Crystal record: Ga2Al3As3Sb2 (Imm2)

The starting structure is that of AlAs (F-43m), with 2/5 of the As replaced by Sb and 2/5 of the Al replaced by Ga in one ordered arrangement.

Structure relaxed by HSE06 in our DFT code. Also run on that structure: r2SCAN+SOC (our DFT code). Relaxed separately: r2SCAN (our DFT code).

Computing times, on virtual CPUs of a shared Intel Xeon server
Method | k-points | One run
HSE06 (our DFT code) | 4×4×4 | 4.7 min on 2 CPUs
r2SCAN (our DFT code) | 6×6×6 | 2.4 min on 2 CPUs
mTASK (VASP) | 6×6×6 | not given
r2SCAN+SOC (our DFT code) | 6×6×6 | 6.3 min on 2 CPUs
DSH (our DFT code) | 4×4×4 | 4.4 min on 2 CPUs
One run is the wall time to compute the 10-atom cell from scratch, at fixed geometry with those k-points, plus any analysis of its bands, orbitals and charges, which differs between methods. One run of DSH (our DFT code) leaves out the run for its permittivity. Semilocal runs correct the energies, forces and stresses of HSE06 (our DFT code) for a coarse k-mesh, and a single run's time leaves them out.

The HSE06 k-mesh is coarse, which can put its gap about 0.05 eV off.

data_Ga2Al3As3Sb2
_symmetry_space_group_name_H-M 'Imm2'
_symmetry_Int_Tables_number 44
_cell_length_a 4.154
_cell_length_b 4.158
_cell_length_c 29.359
_cell_angle_alpha 90
_cell_angle_beta 90
_cell_angle_gamma 90
loop_
_atom_site_label
_atom_site_fract_x
_atom_site_fract_y
_atom_site_fract_z
Al1 0 0 0.9906
Al2 0 0 0.3968
Al3 0 0 0.6001
Ga1 0 0 0.8031
Ga2 0 0 0.209
As1 0 0.5 0.4437
As2 0.5 0 0.3503
As3 0 0.5 0.2561
Sb1 0.5 0 0.1548
Sb2 0 0.5 0.0454

Method | Band gap (eV) | Formation energy (eV/atom) | Volume per atom (Å³) | Harmonic-mean electron mass (m_e)
HSE06 | 1.42 | −0.409 | 25.35 | n/a
r2SCAN | 1.10 | −0.397 | 25.31 | 0.133
r2SCAN+SOC | 0.93 | n/a | n/a | n/a

In HSE06 the gap is direct. The machine-learned potential MACE-MPA-0+D3(BJ) disagrees on the formation energy, giving −0.241 eV/atom. PBEsol in our DFT code disagrees on the formation energy, giving −0.244 eV/atom.

At 0 K, HSE06 finds no imaginary vibration at the zone centre.